Relaxed structures: NbFeSb

Films of NbFeSb with (110) faces were cut to different thicknesses. Each has the bulk's composition, and bare surfaces. Indices refer to the conventional cell of the ordered crystal (F-43m). The in-plane lattice was held at the bulk's, and all atoms relaxed.

The (110) surface of NbFeSb (F-43m), 4.2 Å film, relaxed in r2SCAN+rVV10 (doubtful):
6
Lattice="5.9082 0 0 0 4.1777 0 0 0 15.105" pbc="T T F"
Sb 0.029 2.089 6.249
Fe 4.462 0 6.72
Nb 2.894 2.089 6.716
Nb 5.848 0 8.389
Fe 1.508 2.089 8.385
Sb 2.983 0 8.856

The (110) surface of NbFeSb (F-43m), 8.4 Å film, relaxed in r2SCAN (doubtful):
12
Lattice="5.9246 0 0 0 4.1893 0 0 0 19.3149" pbc="T T F"
Sb 0.075 2.095 6.319
Fe 4.408 0 6.702
Nb 2.981 2.095 6.66
Nb 5.882 0 8.501
Fe 1.504 2.095 8.544
Sb 2.923 0 8.712
Sb 5.885 2.095 10.603
Fe 4.467 0 10.771
Nb 2.92 2.095 10.814
Fe 1.446 2.095 12.612
Nb 0.019 0 12.655
Sb 3.037 0 12.996

The (110) surface of NbFeSb (F-43m), 8.4 Å film, relaxed in r2SCAN+rVV10 (doubtful):
12
Lattice="5.9082 0 0 0 4.1777 0 0 0 19.3149" pbc="T T F"
Sb 0.074 2.089 6.326
Fe 4.395 0 6.702
Nb 2.973 2.089 6.659
Nb 5.867 0 8.507
Fe 1.499 2.089 8.55
Sb 2.916 0 8.712
Sb 5.87 2.089 10.602
Fe 4.453 0 10.765
Nb 2.913 2.089 10.808
Fe 1.441 2.089 12.613
Nb 0.019 0 12.656
Sb 3.028 0 12.988

The (110) surface of NbFeSb (F-43m), 12.6 Å film, relaxed in r2SCAN (doubtful):
18
Lattice="5.9246 0 0 0 4.1893 0 0 0 23.5248" pbc="T T F"
Sb 0.075 2.095 6.34
Fe 4.42 0 6.697
Nb 2.969 2.095 6.661
Nb 5.867 0 8.537
Fe 1.516 2.095 8.572
Sb 2.919 0 8.689
Fe 4.438 0 10.744
Sb 0.004 2.095 10.671
Nb 2.971 2.095 10.75
Nb 0.009 0 12.775
Fe 1.476 2.095 12.781
Sb 2.966 0 12.853
Sb 5.882 2.095 14.835
Fe 4.478 0 14.953
Nb 2.905 2.095 14.988
Fe 1.458 2.095 16.827
Nb 0.007 0 16.864
Sb 3.037 0 17.185

The (110) surface of NbFeSb (F-43m), 12.6 Å film, relaxed in PBE (doubtful):
18
Lattice="5.9581 0 0 0 4.213 0 0 0 23.5248" pbc="T T F"
Sb 0.076 2.107 6.304
Nb 2.991 2.107 6.629
Fe 4.439 0 6.667
Nb 5.903 0 8.515
Fe 1.521 2.107 8.551
Sb 2.934 0 8.677
Fe 4.464 0 10.74
Sb 0.004 2.107 10.663
Nb 2.989 2.107 10.745
Nb 0.01 0 12.779
Fe 1.485 2.107 12.785
Sb 2.983 0 12.862
Sb 5.913 2.107 14.848
Fe 4.5 0 14.973
Nb 2.924 2.107 15.01
Nb 0.012 0 16.896
Fe 1.46 2.107 16.858
Sb 3.055 0 17.221

The (110) surface of NbFeSb (F-43m), 12.6 Å film, relaxed in r2SCAN+rVV10 (doubtful):
18
Lattice="5.9082 0 0 0 4.1777 0 0 0 23.5248" pbc="T T F"
Sb 0.075 2.089 6.353
Fe 4.404 0 6.704
Nb 2.964 2.089 6.665
Nb 5.854 0 8.545
Fe 1.509 2.089 8.581
Sb 2.912 0 8.697
Fe 4.425 0 10.746
Sb 0.003 2.089 10.674
Nb 2.963 2.089 10.752
Nb 0.009 0 12.773
Fe 1.471 2.089 12.779
Sb 2.958 0 12.851
Sb 5.867 2.089 14.828
Fe 4.463 0 14.944
Nb 2.9 2.089 14.98
Fe 1.45 2.089 16.821
Nb 0.01 0 16.86
Sb 3.03 0 17.171

The (110) surface of NbFeSb (F-43m), 16.8 Å film, relaxed in r2SCAN (doubtful):
24
Lattice="5.9246 0 0 0 4.1893 0 0 0 27.7347" pbc="T T F"
Sb 0.076 2.095 6.353
Fe 4.422 0 6.706
Nb 2.97 2.095 6.669
Nb 5.868 0 8.551
Fe 1.518 2.095 8.586
Sb 2.921 0 8.695
Fe 4.437 0 10.748
Sb 0.006 2.095 10.692
Nb 2.971 2.095 10.752
Sb 2.957 0 12.838
Nb 5.922 0 12.806
Fe 1.48 2.095 12.808
Fe 4.442 0 14.927
Nb 2.96 2.095 14.929
Sb 5.92 2.095 14.897
Nb 0.009 0 16.983
Sb 2.969 0 17.043
Fe 1.475 2.095 16.987
Sb 5.883 2.095 19.04
Fe 4.48 0 19.149
Nb 2.905 2.095 19.184
Fe 1.46 2.095 21.029
Nb 0.007 0 21.066
Sb 3.038 0 21.382

The (110) surface of NbFeSb (F-43m), 16.8 Å film, relaxed in PBE (doubtful):
24
Lattice="5.9581 0 0 0 4.213 0 0 0 27.7347" pbc="T T F"
Sb 0.079 2.107 6.304
Nb 2.993 2.107 6.628
Fe 4.441 0 6.663
Nb 5.902 0 8.517
Fe 1.523 2.107 8.554
Sb 2.934 0 8.67
Fe 4.463 0 10.731
Sb 0.007 2.107 10.672
Nb 2.988 2.107 10.735
Sb 2.974 0 12.833
Nb 5.956 0 12.799
Fe 1.488 2.107 12.801
Fe 4.467 0 14.934
Nb 2.977 2.107 14.936
Sb 5.953 2.107 14.902
Nb 0.009 0 17
Fe 1.484 2.107 17.003
Sb 2.986 0 17.063
Sb 5.913 2.107 19.064
Fe 4.502 0 19.181
Nb 2.923 2.107 19.218
Nb 0.014 0 21.107
Fe 1.462 2.107 21.072
Sb 3.058 0 21.431

The (110) surface of NbFeSb (F-43m), 16.8 Å film, relaxed in r2SCAN+rVV10 (doubtful):
24
Lattice="5.9082 0 0 0 4.1777 0 0 0 27.7347" pbc="T T F"
Sb 0.077 2.089 6.371
Fe 4.406 0 6.718
Nb 2.965 2.089 6.679
Nb 5.854 0 8.564
Fe 1.511 2.089 8.6
Sb 2.913 0 8.707
Sb 0.006 2.089 10.7
Fe 4.425 0 10.755
Nb 2.962 2.089 10.759
Sb 2.95 0 12.84
Nb 5.906 0 12.808
Fe 1.476 2.089 12.811
Fe 4.43 0 14.924
Nb 2.952 2.089 14.926
Sb 5.904 2.089 14.894
Nb 0.008 0 16.976
Sb 2.96 0 17.035
Fe 1.471 2.089 16.98
Sb 5.867 2.089 19.027
Fe 4.465 0 19.134
Nb 2.9 2.089 19.17
Fe 1.452 2.089 21.017
Nb 0.011 0 21.055
Sb 3.031 0 21.364
